Relaxed structures: CoPt2PdSi4

Biaxial strain was applied to CoPt2PdSi4 in the (100) plane. Positive strain is tensile. Indices refer to the conventional cell of the ordered crystal (Pm). The atoms and the rest of the lattice relaxed, so that the only stress is the imposed one.

CoPt2PdSi4 (Pm), relaxed in PBE (VASP):
{"group": "Pm", "cell": {"a": 5.45, "b": 3.508, "c": 5.995, "beta": 90.27}, "sites": [["Co", "1a", 0.5025, 0, 0.3015], ["Pd", "1b", 0.498, 0.5, 0.6856], ["Pt", "1a", 0.0047, 0, 0.1981], ["Pt", "1b", 0.002, 0.5, 0.8042], ["Si", "1a", 0.1871, 0, 0.5716], ["Si", "1a", 0.6682, 0, 0.9357], ["Si", "1b", 0.336, 0.5, 0.095], ["Si", "1b", 0.8014, 0.5, 0.4083]]}

CoPt2PdSi4 (Pm), -2% biaxial strain in the (100) plane, relaxed in PBE (VASP):
{"group": "Pm", "cell": {"a": 5.554, "b": 3.437, "c": 5.875, "beta": 90.29}, "sites": [["Co", "1a", 0.5028, 0, 0.3044], ["Pd", "1b", 0.4965, 0.5, 0.6851], ["Pt", "1a", 0.0055, 0, 0.195], ["Pt", "1b", 0.001, 0.5, 0.8027], ["Si", "1a", 0.1875, 0, 0.5698], ["Si", "1a", 0.6672, 0, 0.9374], ["Si", "1b", 0.3366, 0.5, 0.0947], ["Si", "1b", 0.8029, 0.5, 0.4108]]}

CoPt2PdSi4 (Pm), -1% biaxial strain in the (100) plane, relaxed in PBE (VASP):
{"group": "Pm", "cell": {"a": 5.5, "b": 3.472, "c": 5.935, "beta": 90.28}, "sites": [["Co", "1a", 0.5027, 0, 0.303], ["Pd", "1b", 0.4972, 0.5, 0.6853], ["Pt", "1a", 0.0051, 0, 0.1964], ["Pt", "1b", 0.0014, 0.5, 0.8036], ["Si", "1a", 0.1871, 0, 0.5707], ["Si", "1a", 0.6675, 0, 0.9365], ["Si", "1b", 0.3364, 0.5, 0.0949], ["Si", "1b", 0.8025, 0.5, 0.4097]]}

CoPt2PdSi4 (Pm), +1% biaxial strain in the (100) plane, relaxed in PBE (VASP):
{"group": "Pm", "cell": {"a": 5.405, "b": 3.542, "c": 6.055, "beta": 90.25}, "sites": [["Co", "1a", 0.5023, 0, 0.2999], ["Pd", "1b", 0.4989, 0.5, 0.6861], ["Pt", "1a", 0.0044, 0, 0.2], ["Pt", "1b", 0.0027, 0.5, 0.8048], ["Si", "1a", 0.1872, 0, 0.5724], ["Si", "1a", 0.6692, 0, 0.935], ["Si", "1b", 0.3355, 0.5, 0.0951], ["Si", "1b", 0.7999, 0.5, 0.4067]]}

CoPt2PdSi4 (Pm), +2% biaxial strain in the (100) plane, relaxed in PBE (VASP):
{"group": "Pm", "cell": {"a": 5.365, "b": 3.577, "c": 6.115, "beta": 90.2}, "sites": [["Co", "1a", 0.502, 0, 0.2982], ["Pd", "1b", 0.4998, 0.5, 0.6866], ["Pt", "1a", 0.0041, 0, 0.2021], ["Pt", "1b", 0.0035, 0.5, 0.8055], ["Si", "1a", 0.1874, 0, 0.5734], ["Si", "1a", 0.6709, 0, 0.9343], ["Si", "1b", 0.3347, 0.5, 0.0952], ["Si", "1b", 0.7976, 0.5, 0.4047]]}

CoPt2PdSi4 (Pm), +2% biaxial strain in the (100) plane, other dimensions held, relaxed in PBE (VASP):
{"group": "Pm", "cell": {"a": 5.45, "b": 3.577, "c": 6.115, "beta": 90.28}, "sites": [["Co", "1a", 0.5003, 0, 0.2981], ["Pd", "1b", 0.501, 0.5, 0.6868], ["Pt", "1a", 0.0024, 0, 0.2019], ["Pt", "1b", 0.0051, 0.5, 0.8041], ["Si", "1a", 0.1883, 0, 0.5729], ["Si", "1a", 0.6712, 0, 0.9351], ["Si", "1b", 0.3333, 0.5, 0.0948], ["Si", "1b", 0.7985, 0.5, 0.4062]]}
